Relaxed structures: Mg2SbN3

In Mg2SbN3, a fraction x of the Sb atoms was replaced by Bi. Every composition used one cell of 12 atoms with 2 of these sites, and the atoms and the lattice relaxed.

Mg2SbN3 (Cmc21), relaxed in r2SCAN+D3(BJ) (our DFT code):
{"group": "Cmc2_1", "cell": {"a": 10.218, "b": 5.872, "c": 5.33}, "sites": [["Mg", "8b", 0.1703, 0.1623, 0.0007], ["N", "4a", 0, 0.3465, 0.1241], ["N", "8b", 0.1608, 0.1742, 0.6111], ["Sb", "4a", 0, 0.3241, 0.5059]]}

Mg2SbN3 (Cmc21), relaxed in AM05 (SIESTA):
{"group": "Cmc2_1", "cell": {"a": 10.374, "b": 5.966, "c": 5.401}, "sites": [["Mg", "8b", 0.1702, 0.1619, 0.0009], ["N", "4a", 0, 0.3436, 0.1218], ["N", "8b", 0.1615, 0.1741, 0.6113], ["Sb", "4a", 0, 0.3241, 0.5073]]}

Mg4BiSbN6 (Cm), relaxed in PBEsol (our DFT code):
{"group": "Cm", "cell": {"a": 5.947, "b": 10.359, "c": 5.445, "beta": 90.18}, "sites": [["Bi", "2a", 0.177, 0.5, 0.5071], ["Mg", "4b", 0.1634, 0.1689, 0.4979], ["Mg", "4b", 0.3386, 0.3273, 0.0005], ["N", "2a", 0.1536, 0.5, 0.1056], ["N", "2a", 0.3306, 0, 0.6296], ["N", "4b", 0.1739, 0.1599, 0.115], ["N", "4b", 0.3332, 0.3311, 0.6164], ["Sb", "2a", 0.3204, 0, 0.0054]]}

Mg4BiSbN6 (Cm), relaxed in r2SCAN+D3(BJ) (our DFT code):
{"group": "Cm", "cell": {"a": 5.915, "b": 10.305, "c": 5.422, "beta": 90.16}, "sites": [["Bi", "2a", 0.1778, 0.5, 0.5068], ["Mg", "4b", 0.1638, 0.169, 0.4979], ["Mg", "4b", 0.3383, 0.3271, 0.0006], ["N", "2a", 0.153, 0.5, 0.105], ["N", "2a", 0.3307, 0, 0.6296], ["N", "4b", 0.1734, 0.1599, 0.1153], ["N", "4b", 0.3338, 0.3308, 0.6167], ["Sb", "2a", 0.3197, 0, 0.005]]}

Mg4BiSbN6 (Cm), relaxed in AM05 (SIESTA):
{"group": "Cm", "cell": {"a": 6.01, "b": 10.466, "c": 5.498, "beta": 90.17}, "sites": [["Bi", "2a", 0.1775, 0.5, 0.5078], ["Mg", "4b", 0.1635, 0.169, 0.4981], ["Mg", "4b", 0.3386, 0.3272, 0.0006], ["N", "2a", 0.1556, 0.5, 0.1025], ["N", "2a", 0.328, 0, 0.6277], ["N", "4b", 0.1732, 0.1605, 0.1157], ["N", "4b", 0.3344, 0.3301, 0.6171], ["Sb", "2a", 0.3195, 0, 0.0062]]}

Mg2BiN3 (Cmc21), relaxed in r2SCAN (our DFT code):
{"group": "Cmc2_1", "cell": {"a": 10.446, "b": 5.988, "c": 5.53}, "sites": [["Bi", "4a", 0, 0.3177, 0.5057], ["Mg", "8b", 0.1717, 0.1633, 0.9982], ["N", "4a", 0, 0.3321, 0.1112], ["N", "8b", 0.168, 0.1656, 0.6202]]}

Mg2BiN3 (Cmc21), relaxed in PBEsol (our DFT code):
{"group": "Cmc2_1", "cell": {"a": 10.459, "b": 5.991, "c": 5.523}, "sites": [["Bi", "4a", 0, 0.3182, 0.5059], ["Mg", "8b", 0.1717, 0.1631, 0.9985], ["N", "4a", 0, 0.3316, 0.1107], ["N", "8b", 0.168, 0.1659, 0.62]]}

Mg2BiN3 (Cmc21), relaxed in r2SCAN+D3(BJ) (our DFT code):
{"group": "Cmc2_1", "cell": {"a": 10.406, "b": 5.961, "c": 5.503}, "sites": [["Bi", "4a", 0, 0.3174, 0.5056], ["Mg", "8b", 0.1718, 0.1635, 0.9984], ["N", "4a", 0, 0.3317, 0.1103], ["N", "8b", 0.1683, 0.1652, 0.6204]]}
